Relaxed structures: Si7C

One point defect at a time was put into Si7C: C vacancy; Si-on-C antisite; Si vacancy (site 3 of 4). The perfect cell has 32 atoms. Its lattice was held, and the atoms relaxed.

A neutral C vacancy in Si7C (P-4m2), 32-atom cell, relaxed in PBEsol (VASP):
{"group": "F222", "cell": {"a": 10.301, "b": 10.301, "c": 20.828}, "sites": [["C", "4b", 0, 0, 0.5], ["C", "8h", 0.25, 0.25, 0.0041], ["Si", "4c", 0.25, 0.25, 0.25], ["Si", "4d", 0.25, 0.25, 0.75], ["Si", "8g", 0, 0, 0.2514], ["Si", "16k", 0.0077, 0.2238, 0.8913], ["Si", "16k", 0.1145, 0.1313, 0.4516], ["Si", "16k", 0.1151, 0.138, 0.681], ["Si", "16k", 0.1297, 0.1173, 0.1811], ["Si", "16k", 0.1517, 0.1113, 0.9623], ["Si", "16k", 0.2317, 0.0004, 0.6168]]}

A neutral Si-on-C antisite in Si7C (P-4m2), 32-atom cell, relaxed in PBEsol (VASP):
{"group": "I-4m2", "cell": {"a": 7.284, "c": 20.828}, "sites": [["C", "2d", 0, 0.5, 0.75], ["C", "4e", 0, 0, 0.2495], ["Si", "2a", 0, 0, 0], ["Si", "2b", 0, 0, 0.5], ["Si", "2c", 0, 0.5, 0.25], ["Si", "4f", 0, 0.5, 0.0075], ["Si", "8i", 0, 0.2159, 0.1959], ["Si", "8i", 0, 0.2449, 0.4293], ["Si", "8i", 0, 0.2535, 0.7044], ["Si", "8i", 0, 0.2604, 0.9372], ["Si", "16j", 0.2414, 0.2579, 0.8667]]}

A neutral Si vacancy (site 3 of 4) in Si7C (P-4m2), 32-atom cell, relaxed in PBEsol (VASP):
{"group": "I-4m2", "cell": {"a": 7.284, "c": 20.828}, "sites": [["C", "2c", 0, 0.5, 0.25], ["C", "2d", 0, 0.5, 0.75], ["C", "4e", 0, 0, 0.2531], ["Si", "2b", 0, 0, 0.5], ["Si", "4f", 0, 0.5, 0.5051], ["Si", "8i", 0, 0.1991, 0.9392], ["Si", "8i", 0, 0.2506, 0.2049], ["Si", "8i", 0, 0.2538, 0.7017], ["Si", "8i", 0, 0.2559, 0.4313], ["Si", "16j", 0.24, 0.2458, 0.8669]]}
